Relaxed structures: Ca5S4Se

Films of Ca5S4Se were cut with (100) or (110) faces. Each has the bulk's composition, and bare surfaces. Indices refer to the conventional cell of the ordered crystal (C2/m). On the cubic axes of the simpler crystal in which S and Se aren't told apart, (100) is of the type {211} and (110) is of the type {321}. The in-plane lattice was held at the bulk's, and all atoms relaxed.

The (100) surface of Ca5S4Se (C2/m), 11.6 Å film, relaxed in HSE06 (VASP):
20
Lattice="9.9635 0 0 0 4.0645 0 0 0 23.4994" pbc="T T F"
S 4.969 2.032 6.554
Ca 0.39 2.032 6.796
Ca 6.29 0 7.553
S 1.677 0 7.721
Se 8.32 2.032 8.629
Ca 3.474 2.032 8.762
Ca 0.036 0 10.058
S 4.983 0 10.063
S 1.668 2.032 11.185
Ca 6.621 2.032 11.169
Ca 3.34 0 12.33
S 8.292 0 12.314
S 4.978 2.032 13.436
Ca 9.925 2.032 13.442
Ca 6.486 0 14.738
Se 1.641 0 14.871
S 8.284 2.032 15.778
Ca 3.671 2.032 15.947
Ca 9.57 0 16.703
S 4.991 0 16.945

The (100) surface of Ca5S4Se (C2/m), 11.6 Å film, relaxed in PBEsol (Quantum ESPRESSO):
20
Lattice="9.8398 0 0 0 4.0147 0 0 0 23.4994" pbc="T T F"
S 4.879 2.007 6.628
Ca 0.385 2.007 6.839
Ca 6.213 0 7.608
S 1.661 0 7.779
Se 8.214 2.007 8.667
Ca 3.416 2.007 8.823
Ca 0.035 0 10.077
S 4.921 0 10.086
S 1.65 2.007 11.195
Ca 6.54 2.007 11.172
Ca 3.297 0 12.327
S 8.187 0 12.304
S 4.916 2.007 13.414
Ca 9.802 2.007 13.422
Ca 6.421 0 14.677
Se 1.623 0 14.833
S 8.176 2.007 15.721
Ca 3.624 2.007 15.891
Ca 9.452 0 16.66
S 4.958 0 16.871

The (100) surface of Ca5S4Se (C2/m), 11.6 Å film, relaxed in r2SCAN (VASP):
20
Lattice="9.9658 0 0 0 4.0664 0 0 0 23.4994" pbc="T T F"
S 4.965 2.033 6.558
Ca 0.39 2.033 6.786
Ca 6.297 0 7.557
S 1.68 0 7.725
Se 8.323 2.033 8.631
Ca 3.468 2.033 8.767
Ca 0.036 0 10.057
S 4.983 0 10.062
S 1.67 2.033 11.186
Ca 6.623 2.033 11.167
Ca 3.34 0 12.333
S 8.293 0 12.313
S 4.98 2.033 13.438
Ca 9.927 2.033 13.442
Ca 6.495 0 14.733
Se 1.64 0 14.868
S 8.283 2.033 15.774
Ca 3.666 2.033 15.943
Ca 9.573 0 16.714
S 4.998 0 16.942

The (110) surface of Ca5S4Se (C2/m), 7.6 Å film, relaxed in HSE06 (VASP):
20
Lattice="7.0428 -0.0003 0 -2.3461 8.7874 0 0 0 19.8432" pbc="T T F"
S 1.088 0.907 6.472
Ca 3.646 5.3 6.722
S 4.664 3.057 7.363
Ca -0.159 7.603 7.515
Se 1.146 5.095 7.823
Ca 5.964 0.747 8.029
Ca 2.25 2.36 8.469
S 4.608 6.835 8.706
S 3.533 0.001 9.529
Ca 5.854 4.338 9.524
S -0.01 1.881 10.314
Ca 2.365 6.331 10.32
S 3.612 3.833 11.137
Ca -1.073 8.309 11.374
Ca 4.601 1.134 11.815
Se 0.031 5.574 12.02
Ca 1.335 3.066 12.329
S 3.556 7.611 12.48
Ca 4.574 5.369 13.121
S 2.435 0.975 13.371

The (110) surface of Ca5S4Se (C2/m), 7.6 Å film, relaxed in PBEsol (Quantum ESPRESSO):
20
Lattice="6.9554 -0.0001 0 -2.3167 8.6779 0 0 0 19.8432" pbc="T T F"
S 1.085 0.936 6.537
Ca 3.616 5.261 6.76
S 4.617 3.035 7.399
Ca -0.143 7.519 7.526
Se 1.137 5.028 7.846
Ca 5.887 0.739 8.057
Ca 2.24 2.35 8.535
S 4.57 6.768 8.747
S 3.496 0 9.53
Ca 5.79 4.292 9.535
S -0.016 1.858 10.313
Ca 2.328 6.244 10.308
S 3.548 3.768 11.096
Ca -1.077 8.186 11.308
Ca 4.547 1.119 11.786
Se 0.025 5.508 11.997
Ca 1.305 3.017 12.317
S 3.501 7.501 12.444
Ca 4.501 5.275 13.083
S 2.395 0.922 13.306

The (110) surface of Ca5S4Se (C2/m), 7.6 Å film, relaxed in r2SCAN (VASP):
20
Lattice="7.0447 -0.0003 0 -2.3467 8.7893 0 0 0 19.8432" pbc="T T F"
S 1.094 0.926 6.484
Ca 3.651 5.313 6.717
S 4.668 3.064 7.363
Ca -0.152 7.609 7.507
Se 1.15 5.096 7.827
Ca 5.963 0.747 8.031
Ca 2.258 2.372 8.492
S 4.618 6.845 8.72
S 3.536 0.001 9.529
Ca 5.86 4.341 9.522
S -0.012 1.881 10.314
Ca 2.362 6.33 10.321
S 3.604 3.826 11.123
Ca -1.081 8.299 11.351
Ca 4.606 1.134 11.813
Se 0.027 5.575 12.016
Ca 1.329 3.062 12.336
S 3.554 7.607 12.481
Ca 4.571 5.358 13.126
S 2.43 0.956 13.36
